Crystal record: CsGeBr2I (Amm2)

The starting structure is that of CsGeBr3 (R3m), with 1/3 of the Br replaced by I in one ordered arrangement.

r2SCAN: meta-GGA DFT (VASP), gave the structure
G0W0@PBE: many-body GW (VASP), at the r2SCAN geometry
PBEsol: plane-wave DFT (VASP), relaxed for itself

Computing times, on virtual CPUs of a shared server
Method | k-points | One run
r2SCAN (VASP) | 5×5×5 | not given
r2SCAN (GPAW) | 5×5×5 | 2.5 min on 2 CPUs
PBEsol (VASP) | 5×5×5 | not given
MS2 (GPAW) | 5×5×5 | 2.4 min on 2 CPUs
HSE06@PBE (GPAW) | 3×3×3 | 46 s on 2 CPUs
G0W0@PBE (VASP) | 2×2×2 | not given
One run is the wall time to compute the 5-atom cell from scratch, at fixed geometry with those k-points, plus any analysis of its bands, orbitals and charges, which differs between methods.

The G0W0@PBE gap is rough, as its k-mesh is coarse. Spin-orbit coupling is left out of the properties listed below, though the crystal holds I. The formation energy's elemental references include the Br2 molecule and the I2 molecule.

The crystal is orthorhombic (Amm2). Its primitive cell in extended XYZ format, in Å:
5
Lattice="-0.075 0 5.9043 4.1038 -4.0222 0.0521 4.1038 4.0222 0.0521" pbc="T T T"
Ge 3.804 0 2.98
Br 2.139 -1.883 2.959
Br 2.139 1.883 2.959
I 4.125 0 5.936
Cs -0.009 0 5.884

Property | Method and value
Band gap (eV) | r2SCAN gives 1.03, G0W0@PBE gives 1.63, PBEsol gives 0.45
Formation energy (eV/atom) | r2SCAN gives −1.260, PBEsol gives −1.181
Volume per atom (Å³) | r2SCAN gives 38.99, PBEsol gives 35.91
Harmonic-mean electron mass (m_e) | r2SCAN gives 0.139, PBEsol gives 0.084
Harmonic-mean hole mass (m_e) | r2SCAN gives 0.13, PBEsol gives 0.06

In r2SCAN the gap is direct; the valence edge is mainly Ge s, I p and Br p; the conduction edge is mainly Ge p.

At 0 K, PBEsol finds no imaginary vibration at the zone centre, though the machine-learned potential PET-MAD-S 1.6 finds a vibration that is very soft or unstable.